Monoclinic Ir4Rh2NiAl7 from first principles

This crystal was derived from Ru4Co2NiAl7 (C2/m; itself made from RuAl by substitution) by replacing Co by Rh, then replacing Ru by Ir.

Method
Structure relaxed by r2SCAN in a DFT program. Relaxed separately: the hybrid HSE06, PBEsol and the machine-learned potential PET-OMat-S.

Computing times, on virtual CPUs of a shared AMD EPYC server
Method | k-points | One run
r2SCAN | 7×7×7 | 2.4 min on 1 CPU
PBEsol | 7×7×7 | 1.7 min on 1 CPU
r2SCAN+rVV10 | 7×7×7 | 77 s on 1 CPU
HISS | 7×7×7 | 61 s on 12 CPUs
HSE06 | 7×7×7 | 60 s on 12 CPUs
PET-OMat-S | n/a | under 1 s on 1 CPU
One run is the wall time to compute the 14-atom cell from scratch, at fixed geometry with those k-points, plus any analysis of its bands, orbitals and charges, which differs between methods.

The properties listed below are for a state with no moment on Ni. HSE06 tends to make a metal's bands too wide and its moments too large, so a GGA is often nearer to measurement. The density of states is a broadened average over interpolated bands, and can be 20% or more from the value at the Fermi level itself.

Properties
Property | r2SCAN | HSE06 | PBEsol | PET-OMat-S
Formation energy (eV/atom) | −1.010 | −1.135 | −0.925 | −0.938
Volume per atom (Å³) | 13.19 | 13.09 | 13.13 | 13.48
Bulk modulus (GPa) | n/a | n/a | n/a | 204
Density of states within 0.4 eV of E_F (states/eV per atom) | 0.34 | 0.24 | 0.35 | n/a
Highest phonon at Γ (cm⁻¹) | n/a | n/a | 384 | 366

It has no band gap in r2SCAN, and the states at the Fermi level are mainly Ir d, Ni d and Al p. It has none in HISS or HSE06 either.

Stability
At 0 K, PET-OMat-S finds no imaginary vibration in a supercell of 56 atoms.

Structure
Monoclinic, C2/m (No. 12), with a = 12.537 Å, b = 4.227 Å, c = 8.959 Å, β = 128.9°
Al 4i (0.4306, 0, 0.213), 4i (0.1377, 0, 0.069), 4i (0.2890, 0, 0.648), 2c (0, 0, 1/2)
Rh 4i (0.3556, 0, 0.424)
Ni 2b (0, 1/2, 0)
Ir 4i (0.0727, 0, 0.289), 4i (0.7840, 0, 0.141)